Computed properties of Ba2TiPdO6 (Fm-3m)

Ba2TiPdO6 was built from Ba2ZrPdO6 (Fm-3m) by replacing Zr by Ti.

Structure relaxed by r2SCAN in our DFT code. Also run on that structure: the hybrid HSE06 (our DFT code). Relaxed separately: PBEsol (VASP).

Computing times, on virtual CPUs of a shared AMD EPYC server
Method | k-points | One run
r2SCAN (our DFT code) | 6×6×6 | 22 s on 1 CPU
PBEsol (VASP) | 6×6×6 | not given
rSCAN (VASP) | 6×6×6 | not given
HSE06 (our DFT code) | 3×3×3 | 25 s on 1 CPU
DD-RSH-CAM (VASP) | 3×3×3 | not given
One run is the wall time to compute the 10-atom cell from scratch, at fixed geometry with those k-points, plus any analysis of its bands, orbitals and charges, which differs between methods. One run of DD-RSH-CAM (VASP) leaves out the run for its permittivity.

For the thermal conductivity, force constants were fitted to randomly displaced supercells, with k-meshes of their own, for the phonons' Boltzmann equation with three-phonon, four-phonon and isotope scattering. The crystal is perfect, ordered and at its 0 K volume, and conduction and scattering by electrons are left out. With r2SCAN or PBEsol, half of about 90 measured crystals came within a fifth and nine in ten within a factor of 2, not counting the softest and most anharmonic, for which no value is given. Heat that tunnels between modes is added, by Wigner's formula. A learned potential lacks long-range dipole forces, and is typically 10 to 25% from DFT.

Property | r2SCAN | HSE06 | PBEsol
Band gap (eV) | 0.87 | 2.09 | 0.61
Formation energy (eV/atom) | −2.498 | n/a | −2.401
Volume per atom (Å³) | 12.82 | n/a | 12.56
Mean lattice thermal conductivity at 300 K (W/(m K)) | 5.89 | n/a | n/a

In r2SCAN the gap is direct; the valence edge is mainly O p and Pd d; the conduction edge is mainly Pd d, Ti d and O p.

At 0 K, r2SCAN finds no imaginary vibration at the zone centre, though BEEF-vdW in the program VASP finds a vibration that is very soft or unstable.

The crystal is cubic (Fm-3m). Its primitive cell in extended XYZ format, in Å:
10
Lattice="0 4.002 4.002 4.002 0 4.002 4.002 4.002 0" pbc="T T T"
O 2.028 4.002 4.002
O 5.976 4.002 4.002
O 4.002 2.028 4.002
O 4.002 5.976 4.002
O 4.002 4.002 2.028
O 4.002 4.002 5.976
Ti 4.002 4.002 4.002
Pd 0 0 0
Ba 2.001 2.001 2.001
Ba 6.003 6.003 6.003